Relaxed structures: HgTe

In HgTe, one Hg atom in 12 was replaced by Li, Zn or In. All runs used one cell of 24 atoms, in which the atoms and the lattice relaxed.

Li substituting for Hg in HgTe (P3221), 1 in 12, relaxed in PBE (VASP):
24
Lattice="9.3606 0.0149 -0.0825 -4.6674 8.114 0.0825 -0.091 0.0525 10.2905" pbc="T T T"
Li 1.354 2.344 0
Hg 3.919 6.787 0
Hg -0.817 6.651 0.091
Te 6.92 0.047 1.634
Te 4.567 4.088 1.648
Te 2.226 0.069 1.651
Te -0.066 4.055 1.667
Hg 3.865 1.433 3.385
Hg -0.841 1.577 3.368
Hg -3.115 5.425 3.449
Hg 1.553 5.356 3.435
Te 1.205 2.192 5.145
Te 5.911 2.169 5.075
Te 3.528 6.215 5.145
Te -1.169 6.256 5.216
Hg 6.165 0.068 6.841
Hg 1.695 0.113 6.923
Hg -0.783 4.116 6.906
Hg 3.771 4.075 6.856
Te -1.145 2.014 8.64
Te 3.454 2.023 8.624
Te 1.166 6.052 8.643
Te -3.51 6.069 8.656
Hg 6.078 2.671 10.2

Zn substituting for Hg in HgTe (P3221), 1 in 12, relaxed in PBE (VASP):
24
Lattice="9.3124 0.2292 -0.1651 -4.4577 8.1793 0.1651 -0.1828 0.1055 10.3953" pbc="T T T"
Zn 1.438 2.49 0
Hg 6.374 2.892 -0.022
Hg 4.115 7.127 0
Te 6.895 0.247 1.591
Te 2.188 0.278 1.585
Te 0.115 4.176 1.576
Te 4.685 4.344 1.622
Hg 3.878 1.619 3.296
Hg 8.511 1.613 3.336
Hg 1.725 5.376 3.405
Hg 6.284 5.5 3.507
Te 5.814 2.323 5.115
Te 1.173 2.243 5.198
Te 3.547 6.355 5.198
Te -1.078 6.303 5.281
Hg 1.439 8.297 6.888
Hg 3.61 4.287 6.99
Hg -0.72 4.274 7.099
Hg -3.041 8.283 7.059
Te -1.036 2.139 8.81
Te 3.376 2.293 8.82
Te -3.416 6.2 8.804
Te 1.237 6.335 8.773
Hg -0.866 7.071 10.417
